Computed properties of LiBaSH (P4/nmm)

This crystal was modelled from LiBaOH (P4/nmm) by replacing O by S.

The geometry is from r2SCAN (our DFT code, 500 eV cutoff) under symmetry constraints. Single-point runs followed with the hybrid HSE06 (our DFT code). Values from PBEsol (VASP) follow a separate relaxation.

Computing times, on virtual CPUs of a shared AMD EPYC server
Method | k-points | One run
r2SCAN (our DFT code) | 6×6×3 | 25 s on 1 CPU
PBEsol (VASP) | 6×6×3 | not given
HSE06 (our DFT code) | 4×4×2 | 38 s on 1 CPU
RPA@r2SCAN (VASP) | n/a | not given
HSE06+BSE (VASP) | 6×6×3 | not given
One run is the wall time to compute the 8-atom cell from scratch, at fixed geometry with those k-points, plus any analysis of its bands, orbitals and charges, which differs between methods. Semilocal runs correct the energies, forces and stresses of HSE06 (our DFT code) for a coarse k-mesh, and a single run's time leaves them out. The time of a method with +BSE in its name includes its semilocal bands and screening, but not the run whose gap it borrows. The RPA's time for a cell covers about twenty starts of its program, on the primitive cell and several k-meshes, which count as one run.

A machine-learned potential finds that this structure, once disturbed, distorts and gains at least 47 meV per atom. The formation energy's elemental references include the S8 molecule. A static permittivity above about 25 can be sensitive to the pseudopotential for Ba. Programs then differ by 10 to 40%, and two that agree can share an error. The HSE06 k-mesh is coarse, which can put its gap about 0.05 eV off.

Property | Method and value
Band gap (eV) | r2SCAN gives 2.59, HSE06 gives 3.06, PBEsol gives 2.01
Formation energy (eV/atom) | r2SCAN gives −1.344, PBEsol gives −1.193
Volume per atom (Å³) | r2SCAN gives 21.33, PBEsol gives 20.29
Mean static permittivity | PBEsol gives 35.7
Bulk modulus (GPa) | PBEsol gives 35

In r2SCAN the gap is nearly direct; the valence edge is mainly H s and S p; the conduction edge is mainly Ba d. In our DFT code, PBEsol gives a mean static permittivity of 40.0 (while in VASP it gives 35.7). mBEEF in the program VASP has no result, as its relaxation didn't settle in 14 steps. Excitons were added by the Bethe-Salpeter equation (HSE06+BSE, in VASP), on r2SCAN bands moved rigidly to the gap of HSE06. The equation's k-mesh and limited bands can put its refractive index 5% off, or 10% near the absorption edge. HSE06's gap is often 1 to 3 eV too narrow in a wide-gap crystal, and about 1 eV in a thin film, which puts the excitons too low by as much, and an index up to 15% too high. In HSE06+BSE, the mean refractive index at 589 nm is 2.42.

At 0 K, r2SCAN finds it unstable, with imaginary vibration at the zone centre (down to 165i cm⁻¹), though PBEsol finds no imaginary vibration at the zone centre. The RPA's numerical error is about 5 meV per atom in a crystal with a clear gap and 15 in one without, or at times three times that, so it doesn't resolve smaller differences. In RPA@r2SCAN (VASP), at the r2SCAN geometry, this crystal's formation energy from the elements is −1.371 eV/atom.

The crystal is tetragonal (P4/nmm). Its primitive cell in extended XYZ format, in Å:
8
Lattice="4.3825 0 0 0 4.3825 0 0 0 8.883" pbc="T T T"
H 0 0 0
H 2.191 2.191 0
Li 2.191 0 0.648
Li 0 2.191 8.235
S 2.191 0 3.013
S 0 2.191 5.87
Ba 2.191 0 6.137
Ba 0 2.191 2.746